Relaxed structures from a DFT study of Cd on Si's site in Si2ON2 (Cmc21)

They can include metastable forms and reference structures, such as a clean host or a free molecule. Learned potentials proposed many of the starting structures, and made any amorphous part.

A periodic cell (CdN64O32Si63, charge -2), relaxed in r2SCAN:
160
Lattice="-8.8846 0 9.712 8.8846 0 9.712 -8.8846 11.0019 0" pbc="T T T"
N -6.268 7.44 0.726
Si -2.999 1.934 2.443
Si -1.577 4.657 2.416
Si -6.002 7.398 2.421
Si -7.324 10.127 2.415
Si -10.465 10.216 2.434
O -4.429 7.089 2.726
O -8.916 9.92 2.803
N 2.004 0.65 3.155
N -2.03 0.706 3.18
N -2.529 3.439 3.171
N -6.942 6.163 3.176
N -6.411 8.877 3.212
Si -1.586 0.847 4.831
Si 1.58 0.8 4.806
Si -6.005 3.576 4.818
Si -2.872 3.598 4.848
Si -1.562 6.34 4.848
Si -7.31 6.304 4.853
Si -6.023 9.048 4.86
Si -11.76 9.094 4.851
O 0 1.132 5.043
O -4.44 3.955 5.072
O -8.88 6.648 5.103
O -4.451 9.386 5.125
N -6.313 2.056 5.518
N 2.481 2.039 5.608
N -2.472 2.101 5.61
N -6.955 4.791 5.599
N -1.942 4.836 5.606
N -6.381 7.536 5.618
N -2.483 7.582 5.616
N -10.854 10.346 5.613
N -6.952 10.298 5.604
Si -6.002 1.899 7.222
Si -2.85 1.943 7.28
Si 2.848 1.895 7.274
Si -7.307 4.63 7.283
Si -1.566 4.689 7.278
Si 1.572 4.657 7.27
Si -11.751 7.429 7.287
Si -6.021 7.397 7.288
Si -2.868 7.436 7.29
Si -10.473 10.186 7.284
Si -7.325 10.155 7.272
Si -1.571 10.195 7.312
O -4.412 1.634 7.497
O 4.425 1.587 7.503
O -8.895 4.329 7.518
O 0 4.357 7.515
O -4.44 7.096 7.531
O -8.901 9.84 7.515
N -6.961 0.663 7.706
N -1.936 0.695 8.046
N 1.926 0.658 8.04
N -6.353 3.416 8.017
N -2.443 3.434 8.044
N 2.455 3.393 8.031
N -10.824 6.189 8.046
N -6.956 6.159 8.028
N -1.934 6.197 8.042
N 1.959 6.151 8.022
N -11.393 8.941 8.043
N -6.4 8.914 8.031
N -2.517 8.947 8.046
Si -1.599 0.849 9.726
Si 1.56 0.812 9.714
Cd -7.579 0.956 9.69
Si -5.902 3.59 9.703
Si -2.844 3.632 9.706
Si 2.81 3.575 9.704
Si 5.881 3.604 9.717
Si -10.476 6.316 9.724
Si -7.321 6.287 9.705
Si 1.585 6.304 9.698
Si -1.543 6.357 9.714
Si -14.944 9.023 9.71
Si -11.788 9.088 9.715
Si -6.028 9.061 9.704
Si -2.873 9.097 9.721
Si 7.119 0.947 9.792
O -4.364 4.162 9.821
O 4.337 4.094 9.896
O 0.025 6.719 9.935
O -13.356 9.396 9.934
O -0.013 1.158 9.971
O -8.896 6.617 9.971
O -4.458 9.4 9.955
O -9.375 1.704 10.318
N 5.922 2.043 10.443
N 1.818 4.766 10.445
N -6.387 7.541 10.439
N 2.515 2.045 10.464
N -2.531 2.103 10.483
N -5.99 2.16 10.52
N -10.879 4.802 10.468
N -6.926 4.794 10.452
N -1.871 4.838 10.474
N -11.388 7.578 10.475
N -2.488 7.585 10.469
N -15.964 10.032 10.509
N -10.86 10.338 10.475
N -6.967 10.297 10.456
N -1.974 10.351 10.477
Si -5.919 1.915 12.142
Si -7.302 4.622 12.119
Si 1.538 4.669 12.134
Si -6.013 7.385 12.108
Si -2.866 7.441 12.14
Si -7.33 10.144 12.134
Si -10.459 10.178 12.143
Si -2.858 1.936 12.176
Si 2.815 1.908 12.159
Si -1.571 4.694 12.157
Si -11.753 7.429 12.152
O -8.889 4.35 12.375
O -4.435 7.077 12.363
O -8.899 9.78 12.356
O -0.018 4.348 12.455
O -4.375 1.58 12.605
O 4.352 1.591 12.568
N -6.37 8.9 12.845
N -1.878 0.702 12.893
N 1.869 0.665 12.873
N -6.39 3.41 12.922
N 2.476 3.441 12.861
N -2.503 3.462 12.906
N -6.936 6.15 12.871
N -10.812 6.186 12.886
N -1.941 6.205 12.905
N -11.397 8.949 12.906
N -2.511 8.95 12.89
Si -7.302 6.297 14.544
Si -6.02 9.031 14.523
Si -1.549 0.84 14.583
Si 1.582 0.796 14.583
Si -6.025 3.549 14.573
Si -2.879 3.587 14.581
Si -1.571 6.338 14.58
Si -11.759 9.095 14.584
O 0.016 1.166 14.844
O -4.453 3.888 14.844
O -8.871 6.65 14.8
O -4.454 9.386 14.795
N -7.012 10.216 15.214
N -2.481 2.084 15.332
N -6.952 4.793 15.314
N -1.961 4.834 15.339
N -6.352 7.517 15.288
N -2.482 7.591 15.329
N -10.847 10.345 15.34
Si -7.318 10.142 16.927
Si -2.883 1.925 17.001
Si -1.584 4.666 17.015
Si -6.008 7.402 16.975
O -4.431 7.072 17.219
O -8.9 9.797 17.202
N -6.396 8.892 17.719
N -1.974 0.695 17.786
N -2.551 3.445 17.763

A periodic cell (CdN64O32Si63, charge +2), relaxed in r2SCAN:
160
Lattice="-8.8846 0 9.712 8.8846 0 9.712 -8.8846 11.0019 0" pbc="T T T"
Si -2.913 3.587 0.017
N -6.446 7.713 0.746
Si -1.568 4.678 2.419
Si -6.029 7.471 2.413
Si -2.906 1.932 2.453
O -8.908 9.791 2.526
O -4.461 7.133 2.64
Si -7.365 10.182 2.58
N -1.941 0.687 3.188
N -2.492 3.445 3.179
N -6.968 6.234 3.151
N -6.401 8.943 3.243
N 1.869 0.642 3.346
Si -5.968 3.595 4.792
Si -1.548 6.345 4.836
Si -7.33 6.359 4.819
Si -1.595 0.833 4.866
Si -2.857 3.611 4.851
Si -11.771 9.088 4.857
Si -6.003 9.073 4.919
Si 1.528 0.811 4.996
O -4.424 3.994 5.093
O -8.893 6.658 5.136
O -4.433 9.392 5.141
O -0.035 1.147 5.212
N -6.296 2.083 5.529
N -6.963 4.826 5.532
N -2.515 2.09 5.594
N 2.502 2.058 5.641
N -1.91 4.838 5.596
N -2.465 7.588 5.602
N -10.834 10.319 5.612
N -6.38 7.536 5.651
N -6.95 10.285 5.681
Si -5.938 1.863 7.209
Si -7.341 4.646 7.151
Si -2.822 1.944 7.273
Si 2.883 1.923 7.314
Si -1.521 4.696 7.262
Si 1.604 4.684 7.265
Si -11.775 7.45 7.273
Si -5.937 7.399 7.303
Si -2.809 7.441 7.274
Si -7.323 10.144 7.342
Si -10.451 10.183 7.282
Si -1.552 10.185 7.296
O 4.456 1.574 7.547
O -8.906 4.332 7.512
O 0.039 4.357 7.515
O -4.38 7.08 7.542
O -4.387 1.652 7.557
O -8.892 9.834 7.572
N -6.972 0.736 7.842
N -6.407 3.423 7.938
N -1.918 0.695 8.031
N 2.521 3.447 8.035
N -2.436 3.451 8.017
N -10.87 6.184 8.023
N -1.896 6.2 8.03
N 1.946 6.216 8.018
N -11.369 8.94 8.035
N -2.509 8.96 8.036
N 1.957 0.667 8.059
N -6.433 8.852 8.074
N -6.694 5.982 8.162
Cd -8.542 2.098 8.399
Si -5.861 4.37 9.232
Si -14.814 9.139 9.635
Si -1.563 0.851 9.705
Si 1.569 0.855 9.726
Si -2.811 3.606 9.673
Si 2.865 3.624 9.709
Si -10.515 6.331 9.695
Si -1.557 6.35 9.708
Si 1.565 6.394 9.688
Si -11.703 9.099 9.706
Si -6.05 9.08 9.737
Si -2.91 9.065 9.706
Si 7.245 0.829 9.827
O -4.417 4.044 9.788
Si -7.377 6.381 9.766
O -8.929 6.704 9.822
O 4.425 4.007 9.937
O -13.275 9.448 9.939
O -4.482 9.371 9.941
O 0 1.207 9.967
O 0.002 6.706 9.967
O -9.016 1.178 10.234
N -2.538 2.089 10.446
N -6.959 4.831 10.436
N 1.948 4.888 10.447
N 2.515 2.1 10.457
N 6.226 2.067 10.472
N -10.815 4.815 10.451
N -1.921 4.833 10.462
N -11.389 7.584 10.467
N -6.415 7.568 10.489
N -2.516 7.562 10.456
N -10.797 10.341 10.468
N -6.97 10.329 10.464
N -2.061 10.313 10.49
N -6.052 0.764 10.579
N -15.433 10.616 10.691
Si -2.848 1.922 12.132
Si 2.864 1.94 12.134
Si -7.288 4.617 12.121
Si -1.56 4.68 12.136
Si 1.57 4.709 12.112
Si -11.761 7.443 12.142
Si -2.864 7.423 12.135
Si -10.439 10.183 12.145
Si -7.318 10.176 12.144
Si -1.618 10.176 12.129
Si -6.017 1.718 12.233
Si -6.001 7.408 12.153
O -8.87 4.35 12.333
O -4.422 1.535 12.397
O 0.009 4.352 12.379
O -4.433 7.072 12.368
O -8.881 9.82 12.402
O 4.418 1.602 12.461
N -6.391 3.318 12.807
N 2.521 3.48 12.846
N -1.903 0.702 12.891
N 1.912 0.703 12.865
N -2.501 3.436 12.877
N -6.899 6.125 12.876
N -10.826 6.196 12.878
N -1.927 6.19 12.889
N -6.372 8.924 12.869
N -2.505 8.928 12.903
N -11.399 8.959 12.893
Si -6.024 3.533 14.531
Si -2.876 3.572 14.548
Si -7.29 6.311 14.547
Si -6.02 9.079 14.542
Si -1.54 0.849 14.57
Si 1.594 0.838 14.551
Si -1.586 6.344 14.563
Si -11.736 9.101 14.575
O 0.025 1.215 14.848
O -4.455 3.871 14.754
O -8.857 6.658 14.772
O -4.453 9.421 14.814
N -6.986 10.292 15.249
N -2.486 2.08 15.33
N -6.927 4.794 15.288
N -1.966 4.825 15.309
N -6.369 7.562 15.296
N -2.516 7.574 15.318
N -10.82 10.351 15.332
Si -7.326 10.23 16.946
Si -2.87 1.913 16.999
Si -1.648 4.693 16.978
Si -6.022 7.456 16.972
O -8.88 9.825 17.23
O -4.456 7.142 17.256
N -6.38 8.993 17.72
N -1.87 0.725 17.779
N -2.478 3.42 17.768

A periodic cell (CdN64O32Si63, charge +4), relaxed in r2SCAN:
160
Lattice="-8.8846 0 9.712 8.8846 0 9.712 -8.8846 11.0019 0" pbc="T T T"
N -6.52 7.862 0.767
Si -2.832 1.965 2.4
Si -6.041 7.591 2.441
O -8.791 9.934 2.375
Si -10.451 10.24 2.404
Si -7.217 10.398 2.487
O -4.478 7.216 2.56
N -1.892 0.728 3.174
N -2.494 3.472 3.181
N -6.954 6.329 3.171
N -6.371 9.103 3.204
N 1.913 0.85 3.288
Si -6 3.732 4.793
Si -1.639 6.383 4.839
Si -1.554 0.88 4.856
Si -2.852 3.613 4.852
Si -7.303 6.455 4.853
Si -11.664 9.111 4.853
Si -6.009 9.211 4.895
Si 1.562 0.974 4.967
O -8.869 6.732 5.108
O -4.438 9.519 5.101
O -0.011 1.264 5.165
O -4.434 3.912 5.196
N -2.505 2.1 5.607
N -6.388 2.192 5.57
N -6.914 4.931 5.598
N -1.942 4.864 5.6
N -2.566 7.619 5.592
N -6.387 7.688 5.616
N -10.774 10.365 5.603
N -6.922 10.452 5.65
N 2.486 2.241 5.657
Si -5.715 2.316 7.076
Si -1.68 10.203 7.209
Si -2.774 1.953 7.286
Si 2.88 2.041 7.322
Si -10.44 4.694 7.268
Si -1.565 4.734 7.268
Si -7.337 4.772 7.258
Si 1.586 4.782 7.313
Si -11.67 7.457 7.26
Si -6.031 7.509 7.293
Si -2.919 7.457 7.261
Si -10.4 10.216 7.275
Si -7.287 10.278 7.317
O -4.4 1.595 7.537
O 4.438 1.672 7.546
O -8.864 4.356 7.522
O 0.015 4.461 7.532
O -8.844 9.909 7.548
O -4.474 7.13 7.551
N -1.902 0.712 8.047
N -6.365 3.494 8.043
N -2.482 3.476 8.029
N -10.796 6.204 8.029
N -6.944 6.241 8.043
N -1.963 6.237 8.018
N -11.31 8.959 8.011
N -2.544 8.968 8.038
N 1.94 0.798 8.053
N 2.527 3.565 8.06
N 1.951 6.306 8.072
N -6.383 9.013 8.052
Si 7.368 0.845 9.648
Si -1.53 0.875 9.723
Si 1.572 0.947 9.721
Si -11.72 3.606 9.701
Si -5.981 3.636 9.723
Si -2.822 3.608 9.711
Si 2.904 3.701 9.727
Si -10.431 6.341 9.705
Si -7.306 6.371 9.718
Si -1.619 6.383 9.687
Si 1.565 6.479 9.729
Si -11.62 9.106 9.685
Si -2.992 9.105 9.703
Si -6.078 9.154 9.727
Si -14.758 9.255 9.665
Cd 0.078 9.398 9.727
O -8.824 0.69 9.771
N -6.341 0.88 9.881
O -0.034 6.914 9.895
O -13.205 9.458 9.869
O 0.01 1.293 9.979
O -4.417 3.901 9.964
O 4.483 3.966 9.981
O -8.866 6.673 9.977
O -4.514 9.485 10.003
N 6.461 2.091 10.443
N -1.885 4.862 10.442
N -11.348 7.595 10.44
N -2.005 10.307 10.445
N -6.28 1.995 10.544
N -2.508 2.093 10.459
N 2.503 2.192 10.467
N -10.789 4.838 10.461
N -6.926 4.834 10.491
N 1.974 4.991 10.467
N -6.393 7.62 10.471
N -2.556 7.603 10.451
N -10.734 10.351 10.459
N -6.982 10.418 10.466
N -15.402 10.713 10.527
Si -2.84 1.976 12.139
Si 2.911 2.022 12.12
Si -10.459 4.724 12.14
Si -1.537 4.72 12.132
Si 1.595 4.802 12.135
Si -11.764 7.477 12.099
Si -5.993 7.516 12.131
Si -2.854 7.466 12.147
Si -10.426 10.217 12.146
Si -7.32 10.291 12.136
Si -7.315 4.786 12.183
Si -5.978 2.035 12.32
O 4.473 1.643 12.364
O -4.424 1.659 12.427
O 0.041 4.418 12.378
O -8.877 4.455 12.435
O -4.43 7.187 12.43
O -8.86 9.907 12.467
N -1.919 0.735 12.875
N 1.945 0.808 12.891
N -2.48 3.49 12.876
N -6.355 3.573 12.933
N 2.567 3.567 12.854
N -10.883 6.226 12.885
N -1.912 6.231 12.873
N -6.943 6.319 12.937
N -11.39 8.981 12.86
N -2.406 8.97 12.894
N -6.332 9.051 12.852
Si -1.586 0.892 14.549
Si 1.538 0.954 14.548
Si -11.78 9.127 14.522
Si -5.919 9.264 14.469
Si -2.853 3.641 14.554
Si -5.985 3.743 14.619
Si -1.537 6.36 14.551
Si -7.4 6.476 14.586
O -0.016 1.23 14.847
O -4.41 4.032 14.82
O -8.959 6.769 14.827
O -4.373 9.416 14.811
N -2.531 2.115 15.294
N -1.893 4.853 15.303
N -2.456 7.601 15.302
N -10.827 10.356 15.259
N -6.903 10.453 15.267
N -6.885 5.028 15.365
N -6.664 7.916 15.483
Si -7.455 9.436 16.479
Si -2.881 1.968 16.971
O -4.395 7.158 17.146
Si -5.943 7.472 17.058
O -8.937 9.654 17.083
N -1.965 0.692 17.69
N -2.479 3.461 17.736
N -6.394 9.033 17.761

A periodic cell (CdN64O32Si63, charge -1, atomic moments summing to 0.8 μB), relaxed in r2SCAN:
160
Lattice="-8.8846 0 9.712 8.8846 0 9.712 -8.8846 11.0019 0" pbc="T T T"
N -6.292 7.455 0.724
Si -1.58 4.657 2.422
Si -6.008 7.394 2.421
Si -7.342 10.13 2.413
Si -2.988 1.932 2.46
O -4.436 7.086 2.714
O -8.927 9.902 2.781
N 1.986 0.649 3.141
N -2.036 0.692 3.189
N -2.53 3.438 3.179
N -6.946 6.159 3.171
N -6.416 8.884 3.192
Si -1.584 0.836 4.837
Si 1.577 0.798 4.803
Si -6.016 3.568 4.82
Si -7.315 6.301 4.848
Si -6.026 9.048 4.849
Si -2.873 3.59 4.857
Si -1.567 6.337 4.851
Si -11.761 9.084 4.858
O 0 1.129 5.041
O -4.449 3.918 5.085
O -8.883 6.643 5.103
O -4.456 9.387 5.113
N -6.336 2.039 5.538
N 2.489 2.031 5.599
N -2.467 2.093 5.614
N -6.96 4.784 5.596
N -1.951 4.833 5.61
N -6.381 7.533 5.605
N -2.487 7.578 5.617
N -10.852 10.336 5.616
N -6.957 10.293 5.593
Si -5.955 1.915 7.219
Si -2.823 1.937 7.286
Si 2.853 1.887 7.268
Si -7.311 4.63 7.278
Si 1.571 4.647 7.263
Si -1.565 4.686 7.279
Si -11.746 7.42 7.289
Si -6.021 7.393 7.278
Si -2.869 7.427 7.289
Si -7.325 10.149 7.264
Si -10.468 10.175 7.286
Si -1.579 10.189 7.317
O -4.39 1.621 7.51
O 4.43 1.576 7.513
O -8.893 4.31 7.527
O 0 4.351 7.511
O -4.442 7.091 7.528
O -8.898 9.826 7.513
N -6.879 0.619 7.744
N -1.923 0.685 8.048
N 1.926 0.652 8.031
N -6.355 3.407 8.014
N -2.441 3.43 8.047
N 2.462 3.388 8.024
N 1.956 6.143 8.02
N -10.82 6.182 8.048
N -6.956 6.153 8.022
N -1.936 6.19 8.044
N -11.396 8.935 8.044
N -6.401 8.908 8.021
N -2.51 8.937 8.05
Cd -7.625 0.949 9.635
Si -1.59 0.839 9.728
Si 1.561 0.804 9.705
Si -5.912 3.591 9.702
Si -2.838 3.617 9.709
Si 2.812 3.568 9.697
Si 5.89 3.612 9.716
Si -10.475 6.317 9.725
Si -7.324 6.288 9.699
Si -1.551 6.344 9.716
Si 1.574 6.296 9.692
Si -14.93 9.015 9.694
Si -11.784 9.085 9.716
Si -6.036 9.052 9.695
Si -2.889 9.071 9.722
Si 7.105 0.9 9.81
O -4.368 4.12 9.839
O 4.342 4.071 9.904
O 0.019 6.711 9.935
O -13.358 9.402 9.933
O -4.467 9.388 9.947
O -0.008 1.152 9.975
O -8.897 6.618 9.97
O -9.362 1.579 10.437
N -6.932 4.791 10.446
N 1.829 4.764 10.445
N -6.391 7.537 10.437
N -6.969 10.29 10.449
N 2.516 2.038 10.455
N -6.056 2.144 10.499
N -2.523 2.09 10.482
N 5.978 2.054 10.455
N -10.875 4.802 10.471
N -1.876 4.826 10.476
N -11.396 7.573 10.475
N -2.498 7.567 10.473
N -15.991 10.028 10.479
N -10.858 10.33 10.477
N -2 10.324 10.485
Si -5.94 1.913 12.132
Si 2.817 1.903 12.147
Si -7.308 4.622 12.116
Si 1.536 4.661 12.133
Si -6.018 7.38 12.106
Si -2.875 7.424 12.145
Si -7.332 10.136 12.123
Si -10.462 10.171 12.146
Si -2.859 1.927 12.171
Si -1.573 4.682 12.159
Si -11.757 7.425 12.152
Si -1.599 10.199 12.155
O -8.893 4.339 12.37
O -4.444 7.066 12.369
O -8.899 9.782 12.363
O 4.356 1.586 12.545
O -0.018 4.337 12.451
O -4.39 1.573 12.555
N -6.374 8.898 12.846
N -1.889 0.693 12.901
N 1.874 0.659 12.865
N -6.389 3.407 12.912
N -2.504 3.448 12.909
N 2.472 3.428 12.865
N -6.946 6.147 12.867
N -10.817 6.182 12.889
N -1.945 6.192 12.907
N -11.398 8.942 12.908
N -2.521 8.935 12.897
Si -7.309 6.29 14.539
Si -6.013 9.024 14.519
Si -1.557 0.832 14.586
Si 1.572 0.787 14.559
Si -6.021 3.545 14.566
Si -2.877 3.58 14.584
Si -1.573 6.331 14.58
Si -11.763 9.089 14.584
O -4.451 3.882 14.841
O -8.875 6.645 14.804
O -4.456 9.387 14.806
O 0.013 1.149 14.856
N -7.009 10.22 15.22
N -2.479 2.077 15.341
N -6.951 4.787 15.308
N -1.956 4.825 15.34
N -6.357 7.513 15.285
N -2.486 7.581 15.332
N -10.849 10.337 15.349
Si -7.311 10.095 16.916
Si -2.881 1.924 17.008
Si -1.581 4.662 17.015
Si -6 7.376 16.965
O -4.428 7.06 17.224
O -8.892 9.834 17.218
N -6.389 8.874 17.711
N -1.956 0.697 17.802
N -2.544 3.441 17.767

A periodic cell (CdN64O32Si63, charge -4), relaxed in r2SCAN:
160
Lattice="-8.8846 0 9.712 8.8846 0 9.712 -8.8846 11.0019 0" pbc="T T T"
N -6.301 7.535 0.741
O -1.009 2.712 2.147
Si -2.631 2.063 2.379
Si -1.436 4.335 2.391
Si -5.986 7.445 2.425
Si -10.45 10.205 2.434
Si -7.307 10.179 2.401
O -4.427 7.126 2.703
O -8.887 9.889 2.758
N -2.029 0.632 3.23
N 1.976 0.688 3.193
N -2.833 3.614 3.222
N -6.923 6.195 3.182
N -6.395 8.925 3.214
Si -1.6 0.835 4.848
Si 1.562 0.834 4.836
Si -1.543 6.291 4.773
Si -5.992 3.599 4.884
Si -2.949 3.623 4.875
Si -7.3 6.342 4.853
Si -11.731 9.081 4.85
Si -6.003 9.085 4.859
O -0.012 1.127 5.126
O -8.873 6.689 5.095
O -4.418 9.382 5.1
O -4.477 3.968 5.341
N -6.346 2.09 5.586
N -2.504 2.09 5.616
N 2.464 2.085 5.619
N -6.974 4.831 5.606
N -1.925 4.817 5.612
N -2.462 7.545 5.59
N -6.376 7.576 5.623
N -10.828 10.319 5.632
N -6.917 10.335 5.625
Si -6.039 1.912 7.299
Si -2.874 1.933 7.281
Si 2.849 1.935 7.279
Si -7.293 4.677 7.295
Si -1.552 4.674 7.266
Si 1.593 4.696 7.286
Si -11.739 7.418 7.288
Si -6.001 7.427 7.289
Si -2.843 7.41 7.259
Si -10.454 10.177 7.294
Si -7.302 10.189 7.288
O -4.436 1.63 7.547
O 4.42 1.607 7.462
O -8.875 4.357 7.527
O 0.023 4.369 7.529
O -4.425 7.097 7.514
O -8.874 9.859 7.538
N -7.021 0.723 7.849
N -1.936 0.687 8.045
N -2.445 3.426 8.044
N 2.481 3.434 8.043
N -6.351 3.469 8.04
N -10.821 6.173 8.034
N -6.94 6.203 8.042
N -1.924 6.176 8.038
N 1.972 6.194 8.044
N -11.361 8.923 8.045
N -6.374 8.945 8.038
N -2.486 8.912 8.021
N 1.94 0.694 8.054
Si -1.567 0.828 9.717
Si 1.599 0.858 9.735
Si 7.292 0.877 9.684
Si -5.96 3.592 9.732
Si -2.839 3.598 9.705
Si 2.888 3.599 9.71
Si -10.46 6.276 9.734
Si -7.312 6.341 9.722
Si -1.526 6.329 9.701
Si 1.621 6.339 9.723
Si -14.934 9.13 9.731
Si -11.76 9.056 9.72
Si -6.001 9.093 9.71
Si -2.837 9.083 9.701
Cd -8.061 1.142 9.789
O -4.379 4.038 9.905
O 4.433 4.045 9.861
O -8.886 6.676 9.931
O 0.041 6.674 9.948
O -13.319 9.412 9.933
O -4.424 9.377 9.93
O 0.012 1.165 9.969
N 6.086 1.978 10.302
N -10.791 4.757 10.424
N -2.503 2.073 10.469
N 2.542 2.091 10.478
N -6.249 2.166 10.509
N -1.863 4.81 10.464
N 1.93 4.811 10.47
N -6.897 4.863 10.48
N -11.392 7.54 10.456
N -6.379 7.592 10.464
N -2.455 7.563 10.45
N -15.89 10.213 10.506
N -10.803 10.305 10.456
N -6.913 10.341 10.467
N -1.952 10.312 10.472
Si -5.995 1.942 12.119
Si -2.868 1.917 12.147
Si -1.521 4.663 12.141
Si -11.716 7.352 12.146
Si -2.803 7.432 12.124
Si -5.949 7.451 12.127
Si -10.429 10.155 12.13
Si 3.014 1.932 12.157
Si -7.232 4.721 12.164
Si 1.623 4.67 12.153
Si -7.263 10.209 12.151
O -4.375 7.122 12.332
O 4.553 1.605 12.374
O 0.046 4.33 12.417
O -8.843 9.87 12.374
O -4.416 1.608 12.478
O -8.78 4.737 12.536
N -1.914 0.674 12.869
N 1.997 0.716 12.888
N -2.469 3.436 12.887
N -6.361 3.45 12.929
N 2.583 3.462 12.903
N -10.81 6.13 12.853
N -6.772 6.208 12.932
N -1.9 6.176 12.885
N -11.354 8.912 12.871
N -2.45 8.914 12.903
N -6.327 8.955 12.873
Si -1.543 0.812 14.546
Si -11.727 9.048 14.542
Si 1.617 0.837 14.576
Si -6.005 3.582 14.58
Si -2.848 3.569 14.562
Si -7.275 6.341 14.56
Si -1.553 6.332 14.564
Si -5.999 9.082 14.559
O 0.025 1.16 14.764
O -4.419 3.888 14.832
O -8.853 6.652 14.791
O -4.42 9.392 14.804
N -2.483 2.05 15.289
N -6.902 4.839 15.339
N -1.913 4.816 15.306
N -6.362 7.579 15.328
N -2.487 7.562 15.321
N -10.806 10.3 15.281
N -6.955 10.289 15.265
Si -2.88 1.896 16.965
Si -1.566 4.663 16.993
Si -6.004 7.461 17.006
Si -10.443 10.154 16.966
Si -7.309 10.218 16.982
O -4.429 7.105 17.231
O -8.883 9.785 17.174
N -2.013 0.627 17.691
N -2.516 3.422 17.686
N -6.377 8.955 17.744
Si -2.898 3.555 19.378

A periodic cell (CdN64O32Si63, charge -3, atomic moments summing to 0.6 μB), relaxed in r2SCAN:
160
Lattice="-8.8846 0 9.712 8.8846 0 9.712 -8.8846 11.0019 0" pbc="T T T"
N -6.304 7.502 0.737
O -0.543 0.848 1.59
Si -10.281 10.395 2.345
Si -1.568 4.67 2.429
Si -5.998 7.434 2.425
Si -7.322 10.159 2.42
Si -2.924 1.928 2.459
O -4.43 7.072 2.712
O -8.851 9.788 2.917
N 2.01 0.666 3.195
N -2.488 3.443 3.199
N -6.944 6.197 3.181
N -6.348 8.921 3.205
N -2.204 0.636 3.317
Si 1.554 0.819 4.825
Si -5.999 3.598 4.832
Si -11.718 9.118 4.799
Si -1.626 0.829 4.879
Si -2.858 3.595 4.868
Si -7.313 6.333 4.855
Si -1.557 6.339 4.86
Si -6.019 9.079 4.863
O -0.029 1.141 5.051
O -4.429 3.964 5.072
O -8.884 6.649 5.114
O -4.446 9.399 5.154
N -6.317 2.083 5.544
N 2.46 2.064 5.628
N -6.94 4.823 5.606
N -1.929 4.835 5.621
N -6.391 7.567 5.62
N -2.494 7.57 5.613
N -6.955 10.319 5.622
N -2.482 2.111 5.657
N -10.846 10.334 5.665
Si -6.025 1.911 7.256
Si -2.872 1.944 7.312
Si 2.854 1.921 7.288
Si -7.303 4.661 7.286
Si -1.563 4.683 7.293
Si 1.577 4.685 7.285
Si -11.755 7.443 7.279
Si -6.028 7.418 7.289
Si -2.877 7.422 7.287
Si -10.477 10.184 7.316
Si -7.33 10.177 7.285
Si -1.581 10.188 7.326
O -4.435 1.637 7.533
O 4.428 1.617 7.523
O -8.889 4.355 7.519
O 0.007 4.358 7.532
O -4.454 7.083 7.523
O -8.9 9.865 7.566
N -7.001 0.698 7.763
N 1.924 0.683 8.05
N -6.354 3.449 8.026
N 2.478 3.43 8.041
N -10.834 6.196 8.047
N -6.964 6.186 8.037
N -1.941 6.187 8.045
N 1.95 6.186 8.033
N -6.415 8.928 8.038
N -2.537 8.926 8.029
N -1.958 0.693 8.072
N -2.458 3.439 8.065
N -11.388 8.936 8.068
Si -1.608 0.844 9.743
Si 1.546 0.831 9.719
Cd -7.865 1.119 9.69
Si -5.943 3.593 9.719
Si -2.853 3.622 9.727
Si 2.836 3.591 9.714
Si 5.96 3.578 9.725
Si -10.478 6.332 9.723
Si -7.327 6.317 9.714
Si -1.563 6.347 9.721
Si 1.582 6.34 9.71
Si -14.963 9.098 9.731
Si -11.794 9.088 9.732
Si -6.053 9.074 9.711
Si -2.909 9.062 9.708
Si 7.362 0.852 9.874
O 4.393 3.989 9.939
O -4.386 4.098 9.883
O 0.009 6.7 9.945
O -4.49 9.385 9.936
O -0.027 1.162 9.979
O -8.902 6.651 9.964
O -13.355 9.404 9.951
N -2.015 10.266 10.434
N -2.53 2.096 10.497
N 2.472 2.076 10.464
N 6.222 2.072 10.471
N -6.157 2.168 10.52
N -10.855 4.821 10.474
N -6.929 4.83 10.461
N -1.88 4.824 10.48
N 1.874 4.807 10.456
N -2.535 7.545 10.454
N -11.391 7.58 10.488
N -6.406 7.564 10.46
N -15.94 10.158 10.509
N -10.86 10.333 10.493
N -6.979 10.318 10.465
Si -5.97 1.924 12.138
Si 2.816 1.946 12.148
Si -7.288 4.655 12.133
Si 1.549 4.7 12.139
Si -5.994 7.418 12.125
Si -7.326 10.173 12.148
Si -2.868 1.942 12.183
Si -1.575 4.704 12.164
Si -11.755 7.428 12.162
Si -2.834 7.502 12.151
Si -10.468 10.184 12.162
O 4.374 1.683 12.426
O -8.875 4.373 12.371
O -0.011 4.369 12.433
O -4.419 7.132 12.384
O -8.898 9.822 12.381
O -4.404 1.613 12.539
N -1.909 0.703 12.912
N 1.9 0.692 12.886
N -6.39 3.433 12.933
N -2.491 3.459 12.921
N 2.47 3.466 12.879
N -10.808 6.192 12.899
N -6.919 6.177 12.888
N -1.946 6.21 12.904
N -11.399 8.946 12.916
N -6.378 8.928 12.862
N -2.425 8.989 12.865
Si -5.995 9.066 14.536
Si -1.553 0.838 14.599
Si 1.593 0.821 14.593
Si -6.027 3.565 14.585
Si -2.875 3.584 14.596
Si -7.29 6.326 14.559
Si -1.578 6.353 14.576
Si -11.758 9.094 14.597
O 0.017 1.173 14.829
O -8.866 6.661 14.806
O -4.426 9.399 14.774
O -4.451 3.889 14.85
N -6.98 10.256 15.242
N -2.484 2.081 15.349
N -6.941 4.821 15.33
N -1.961 4.842 15.339
N -6.354 7.554 15.305
N -2.484 7.603 15.325
N -10.833 10.334 15.34
Si -2.86 1.905 17.034
Si -1.584 4.677 17.012
Si -6.011 7.442 16.993
Si -7.327 10.177 16.955
O -4.437 7.092 17.228
O -8.903 9.783 17.192
N -6.392 8.932 17.736
N -1.976 0.669 17.796
N -2.522 3.445 17.764
